Relaxed structures: Zr5Al4

In Zr5Al4, one Al atom in 16 (13-fold site) was replaced by Zn, In or Sn. All runs used one cell of 36 atoms, in which the atoms and the lattice relaxed.

Zn substituting for Al (13-fold site) in Zr5Al4 (P63/mcm), 1 in 16, relaxed in r2SCAN (VASP):
{"group": "Amm2", "cell": {"a": 11.579, "b": 14.61, "c": 8.421}, "sites": [["Al", "2a", 0, 0, 0.631], ["Al", "4c", 0.1262, 0, 0.9984], ["Al", "4c", 0.2498, 0, 0.3692], ["Al", "4c", 0.3766, 0, 0.0021], ["Al", "4d", 0, 0.1853, 0.1858], ["Al", "4e", 0.5, 0.1833, 0.1831], ["Al", "8f", 0.2498, 0.1843, 0.8154], ["Zn", "2b", 0.5, 0, 0.6296], ["Zr", "2a", 0, 0, 0.2883], ["Zr", "2b", 0.5, 0, 0.2976], ["Zr", "4c", 0.2517, 0, 0.7083], ["Zr", "4d", 0, 0.1452, 0.8563], ["Zr", "4e", 0.5, 0.1453, 0.851], ["Zr", "8f", 0.1255, 0.166, 0.5002], ["Zr", "8f", 0.2493, 0.1456, 0.1459], ["Zr", "8f", 0.3741, 0.1677, 0.4996]]}

Zn substituting for Al (13-fold site) in Zr5Al4 (P63/mcm), 1 in 16, relaxed in PBEsol (VASP):
{"group": "Amm2", "cell": {"a": 11.445, "b": 14.516, "c": 8.367}, "sites": [["Al", "2a", 0, 0, 0.6324], ["Al", "4c", 0.1263, 0, 0.9986], ["Al", "4c", 0.2495, 0, 0.3676], ["Al", "4c", 0.3768, 0, 0.0025], ["Al", "4d", 0, 0.1846, 0.1851], ["Al", "4e", 0.5, 0.1822, 0.1816], ["Al", "8f", 0.2498, 0.1835, 0.8162], ["Zn", "2b", 0.5, 0, 0.6317], ["Zr", "2a", 0, 0, 0.2906], ["Zr", "2b", 0.5, 0, 0.3011], ["Zr", "4c", 0.252, 0, 0.7062], ["Zr", "4d", 0, 0.1462, 0.8553], ["Zr", "4e", 0.5, 0.1464, 0.8486], ["Zr", "8f", 0.1254, 0.1661, 0.5003], ["Zr", "8f", 0.2494, 0.1468, 0.1472], ["Zr", "8f", 0.3743, 0.1673, 0.4996]]}

In substituting for Al (13-fold site) in Zr5Al4 (P63/mcm), 1 in 16, relaxed in r2SCAN (VASP):
{"group": "Amm2", "cell": {"a": 11.617, "b": 14.683, "c": 8.453}, "sites": [["Al", "2a", 0, 0, 0.6315], ["Al", "4c", 0.1238, 0, 0.0038], ["Al", "4c", 0.253, 0, 0.3711], ["Al", "4c", 0.3728, 0, 0.9929], ["Al", "4d", 0, 0.1852, 0.1866], ["Al", "4e", 0.5, 0.1863, 0.189], ["Al", "8f", 0.2491, 0.1851, 0.8142], ["In", "2b", 0.5, 0, 0.6251], ["Zr", "2a", 0, 0, 0.2931], ["Zr", "2b", 0.5, 0, 0.274], ["Zr", "4c", 0.2424, 0, 0.7114], ["Zr", "4d", 0, 0.144, 0.856], ["Zr", "4e", 0.5, 0.1474, 0.8635], ["Zr", "8f", 0.125, 0.1666, 0.5015], ["Zr", "8f", 0.2513, 0.1443, 0.1441], ["Zr", "8f", 0.3729, 0.1702, 0.497]]}

In substituting for Al (13-fold site) in Zr5Al4 (P63/mcm), 1 in 16, relaxed in PBEsol (VASP):
{"group": "Amm2", "cell": {"a": 11.48, "b": 14.585, "c": 8.4}, "sites": [["Al", "2a", 0, 0, 0.6327], ["Al", "4c", 0.1239, 0, 0.0029], ["Al", "4c", 0.2521, 0, 0.3691], ["Al", "4c", 0.373, 0, 0.9942], ["Al", "4d", 0, 0.1842, 0.1852], ["Al", "4e", 0.5, 0.1856, 0.1883], ["Al", "8f", 0.2495, 0.1842, 0.8151], ["In", "2b", 0.5, 0, 0.6277], ["Zr", "2a", 0, 0, 0.295], ["Zr", "2b", 0.5, 0, 0.2783], ["Zr", "4c", 0.2436, 0, 0.7087], ["Zr", "4d", 0, 0.1457, 0.8543], ["Zr", "4e", 0.5, 0.1485, 0.862], ["Zr", "8f", 0.1249, 0.1668, 0.501], ["Zr", "8f", 0.251, 0.1457, 0.1455], ["Zr", "8f", 0.3731, 0.1695, 0.4976]]}

Sn substituting for Al (13-fold site) in Zr5Al4 (P63/mcm), 1 in 16, relaxed in r2SCAN (VASP):
{"group": "Amm2", "cell": {"a": 11.612, "b": 14.645, "c": 8.479}, "sites": [["Al", "2b", 0.5, 0, 0.6306], ["Al", "4c", 0.1297, 0, 0.9969], ["Al", "4c", 0.2476, 0, 0.3719], ["Al", "4c", 0.3769, 0, 0.0045], ["Al", "4d", 0, 0.1877, 0.1874], ["Al", "4e", 0.5, 0.185, 0.1855], ["Al", "8f", 0.2501, 0.1854, 0.8146], ["Sn", "2a", 0, 0, 0.6174], ["Zr", "2a", 0, 0, 0.2705], ["Zr", "2b", 0.5, 0, 0.2932], ["Zr", "4c", 0.2559, 0, 0.7146], ["Zr", "4d", 0, 0.1433, 0.8612], ["Zr", "4e", 0.5, 0.144, 0.8551], ["Zr", "8f", 0.1273, 0.1694, 0.497], ["Zr", "8f", 0.249, 0.1445, 0.145], ["Zr", "8f", 0.3749, 0.1666, 0.5019]]}

Sn substituting for Al (13-fold site) in Zr5Al4 (P63/mcm), 1 in 16, relaxed in PBEsol (VASP):
{"group": "Amm2", "cell": {"a": 11.471, "b": 14.545, "c": 8.426}, "sites": [["Al", "2a", 0, 0, 0.6317], ["Al", "4c", 0.1232, 0, 0.0037], ["Al", "4c", 0.2517, 0, 0.3701], ["Al", "4c", 0.3707, 0, 0.9975], ["Al", "4d", 0, 0.1841, 0.1843], ["Al", "4e", 0.5, 0.187, 0.1871], ["Al", "8f", 0.2501, 0.1846, 0.8155], ["Sn", "2b", 0.5, 0, 0.6202], ["Zr", "2a", 0, 0, 0.295], ["Zr", "2b", 0.5, 0, 0.274], ["Zr", "4c", 0.2451, 0, 0.712], ["Zr", "4d", 0, 0.1455, 0.8535], ["Zr", "4e", 0.5, 0.1446, 0.8604], ["Zr", "8f", 0.125, 0.1666, 0.5014], ["Zr", "8f", 0.251, 0.1457, 0.1462], ["Zr", "8f", 0.373, 0.1688, 0.4975]]}
